Relaxed structures: BaAlSiF

In BaAlSiF, every Al atom was replaced by Sc, Ga or In. Each began in the structure of BaAlSiF, and the atoms and the lattice relaxed within its symmetry.

BaAlSiF (P4/nmm), relaxed in r2SCAN (VASP):
{"group": "P4/nmm", "origin": 2, "cell": {"a": 4.196, "c": 9.876}, "sites": [["Al", "2a", 0.25, 0.75, 0], ["Ba", "2c", 0.25, 0.25, 0.6598], ["F", "2b", 0.25, 0.75, 0.5], ["Si", "2c", 0.25, 0.25, 0.1493]]}

BaAlSiF (P4/nmm), relaxed in PBEsol (VASP):
{"group": "P4/nmm", "origin": 2, "cell": {"a": 4.177, "c": 9.674}, "sites": [["Al", "2a", 0.25, 0.75, 0], ["Ba", "2c", 0.25, 0.25, 0.6604], ["F", "2b", 0.25, 0.75, 0.5], ["Si", "2c", 0.25, 0.25, 0.1543]]}

BaAlSiF (P4/nmm), relaxed in SCAN+rVV10 (VASP):
{"group": "P4/nmm", "origin": 2, "cell": {"a": 4.188, "c": 9.795}, "sites": [["Al", "2a", 0.25, 0.75, 0], ["Ba", "2c", 0.25, 0.25, 0.6597], ["F", "2b", 0.25, 0.75, 0.5], ["Si", "2c", 0.25, 0.25, 0.1502]]}

BaAlSiF (P4/nmm), relaxed in LDA (SIESTA):
{"group": "P4/nmm", "origin": 2, "cell": {"a": 4.156, "c": 9.52}, "sites": [["Al", "2a", 0.25, 0.75, 0], ["Ba", "2c", 0.25, 0.25, 0.6609], ["F", "2b", 0.25, 0.75, 0.5], ["Si", "2c", 0.25, 0.25, 0.1563]]}

BaScSiF (P4/nmm), relaxed in PBEsol (VASP):
{"group": "P4/nmm", "origin": 2, "cell": {"a": 4.608, "c": 9.125}, "sites": [["Ba", "2c", 0.25, 0.25, 0.6449], ["F", "2b", 0.25, 0.75, 0.5], ["Sc", "2a", 0.25, 0.75, 0], ["Si", "2c", 0.25, 0.25, 0.1523]]}

BaScSiF (P4/nmm), relaxed in SCAN+rVV10 (VASP):
{"group": "P4/nmm", "origin": 2, "cell": {"a": 4.637, "c": 9.205}, "sites": [["Ba", "2c", 0.25, 0.25, 0.6435], ["F", "2b", 0.25, 0.75, 0.5], ["Sc", "2a", 0.25, 0.75, 0], ["Si", "2c", 0.25, 0.25, 0.1513]]}

BaGaSiF (P4/nmm), relaxed in r2SCAN (VASP):
{"group": "P4/nmm", "origin": 2, "cell": {"a": 4.216, "c": 9.764}, "sites": [["Ba", "2c", 0.25, 0.25, 0.6606], ["F", "2b", 0.25, 0.75, 0.5], ["Ga", "2a", 0.25, 0.75, 0], ["Si", "2c", 0.25, 0.25, 0.1513]]}

BaGaSiF (P4/nmm), relaxed in PBEsol (VASP):
{"group": "P4/nmm", "origin": 2, "cell": {"a": 4.19, "c": 9.555}, "sites": [["Ba", "2c", 0.25, 0.25, 0.6616], ["F", "2b", 0.25, 0.75, 0.5], ["Ga", "2a", 0.25, 0.75, 0], ["Si", "2c", 0.25, 0.25, 0.1558]]}

BaGaSiF (P4/nmm), relaxed in SCAN+rVV10 (VASP):
{"group": "P4/nmm", "origin": 2, "cell": {"a": 4.2, "c": 9.662}, "sites": [["Ba", "2c", 0.25, 0.25, 0.6608], ["F", "2b", 0.25, 0.75, 0.5], ["Ga", "2a", 0.25, 0.75, 0], ["Si", "2c", 0.25, 0.25, 0.1536]]}

BaGaSiF (P4/nmm), relaxed in LDA (SIESTA):
{"group": "P4/nmm", "origin": 2, "cell": {"a": 4.171, "c": 9.408}, "sites": [["Ba", "2c", 0.25, 0.25, 0.662], ["F", "2b", 0.25, 0.75, 0.5], ["Ga", "2a", 0.25, 0.75, 0], ["Si", "2c", 0.25, 0.25, 0.1574]]}

BaInSiF (P4/nmm), relaxed in PBEsol (VASP):
{"group": "P4/nmm", "origin": 2, "cell": {"a": 4.403, "c": 9.479}, "sites": [["Ba", "2c", 0.25, 0.25, 0.6516], ["F", "2b", 0.25, 0.75, 0.5], ["In", "2a", 0.25, 0.75, 0], ["Si", "2c", 0.25, 0.25, 0.1776]]}

BaInSiF (P4/nmm), relaxed in SCAN+rVV10 (VASP):
{"group": "P4/nmm", "origin": 2, "cell": {"a": 4.416, "c": 9.562}, "sites": [["Ba", "2c", 0.25, 0.25, 0.6512], ["F", "2b", 0.25, 0.75, 0.5], ["In", "2a", 0.25, 0.75, 0], ["Si", "2c", 0.25, 0.25, 0.1753]]}

BaInSiF (P4/nmm), relaxed in LDA (SIESTA):
{"group": "P4/nmm", "origin": 2, "cell": {"a": 4.375, "c": 9.351}, "sites": [["Ba", "2c", 0.25, 0.25, 0.6515], ["F", "2b", 0.25, 0.75, 0.5], ["In", "2a", 0.25, 0.75, 0], ["Si", "2c", 0.25, 0.25, 0.1798]]}

BaGaSiF (P4/nmm), held on the lattice of BaAlSiF, relaxed in r2SCAN (VASP):
{"group": "P4/nmm", "origin": 2, "cell": {"a": 4.204, "c": 9.838}, "sites": [["Ba", "2c", 0.25, 0.25, 0.6603], ["F", "2b", 0.25, 0.75, 0.5], ["Ga", "2a", 0.25, 0.75, 0], ["Si", "2c", 0.25, 0.25, 0.151]]}

BaGaSiF (P4/nmm), held on the lattice of BaAlSiF, relaxed in PBEsol (VASP):
{"group": "P4/nmm", "origin": 2, "cell": {"a": 4.186, "c": 9.637}, "sites": [["Ba", "2c", 0.25, 0.25, 0.6611], ["F", "2b", 0.25, 0.75, 0.5], ["Ga", "2a", 0.25, 0.75, 0], ["Si", "2c", 0.25, 0.25, 0.1553]]}

BaGaSiF (P4/nmm), held on the lattice of BaAlSiF, relaxed in SCAN+rVV10 (VASP):
{"group": "P4/nmm", "origin": 2, "cell": {"a": 4.198, "c": 9.745}, "sites": [["Ba", "2c", 0.25, 0.25, 0.6604], ["F", "2b", 0.25, 0.75, 0.5], ["Ga", "2a", 0.25, 0.75, 0], ["Si", "2c", 0.25, 0.25, 0.153]]}

BaGaSiF (P4/nmm), held on the lattice of BaAlSiF, relaxed in LDA (SIESTA):
{"group": "P4/nmm", "origin": 2, "cell": {"a": 4.164, "c": 9.482}, "sites": [["Ba", "2c", 0.25, 0.25, 0.6616], ["F", "2b", 0.25, 0.75, 0.5], ["Ga", "2a", 0.25, 0.75, 0], ["Si", "2c", 0.25, 0.25, 0.157]]}
